Computed properties of K2BaCd2Te4 (C2/m)

This crystal was modelled from K2SrCd2Te4 (C2/m) by replacing Sr by Ba.

Structure relaxed by HSE06 in the program VASP. Relaxed separately: r2SCAN (VASP), the machine-learned potential MACE-MPA-0+D3(BJ) and PBEsol (GPAW).

Computing times, on virtual CPUs of a shared Intel Xeon server
Method | k-points | One run
HSE06 (VASP) | 4×2×4 | not given
PBEsol (GPAW) | 6×4×6 | 3 min on 6 CPUs
r2SCAN (VASP) | 6×4×6 | not given
MACE-MPA-0+D3(BJ) | n/a | under 1 s on 1 CPU
One run is the wall time to compute the 9-atom cell from scratch, at fixed geometry with those k-points, plus any analysis of its bands, orbitals and charges, which differs between methods. Semilocal runs correct the energies, forces and stresses of HSE06 (VASP) for a coarse k-mesh, and a single run's time leaves them out.

Spin-orbit coupling is left out of the properties listed below, though the crystal holds Te. The HSE06 k-mesh is coarse, which can put its gap about 0.05 eV off.

Monoclinic, C2/m (No. 12), with a = 18.365 Å, b = 4.686 Å, c = 9.316 Å, β = 116.2°
K 4i (0.1153, 0, 0.576)
Ba 2a (0, 0, 0)
Cd 4i (0.3284, 0, 0.027)
Te 4i (0.2181, 0, 0.181), 4i (0.4885, 0, 0.261)

Ba has 6 Te at 3.45 to 3.59 Å.

Property | HSE06 | r2SCAN | MACE-MPA-0+D3(BJ) | PBEsol
Band gap (eV) | 2.14 | 1.78 | n/a | 1.27
Formation energy (eV/atom) | −1.117 | −1.159 | −0.933 | −0.923
Volume per atom (Å³) | 39.97 | 39.63 | 37.95 | 37.64
Harmonic-mean electron mass (m_e) | n/a | 0.266 | n/a | n/a

In HSE06 the gap is indirect; the valence edge is mainly Te p; the conduction edge is mainly Te s and Cd s.

At 0 K, MACE-MPA-0+D3(BJ) finds almost no stiffness against one strain.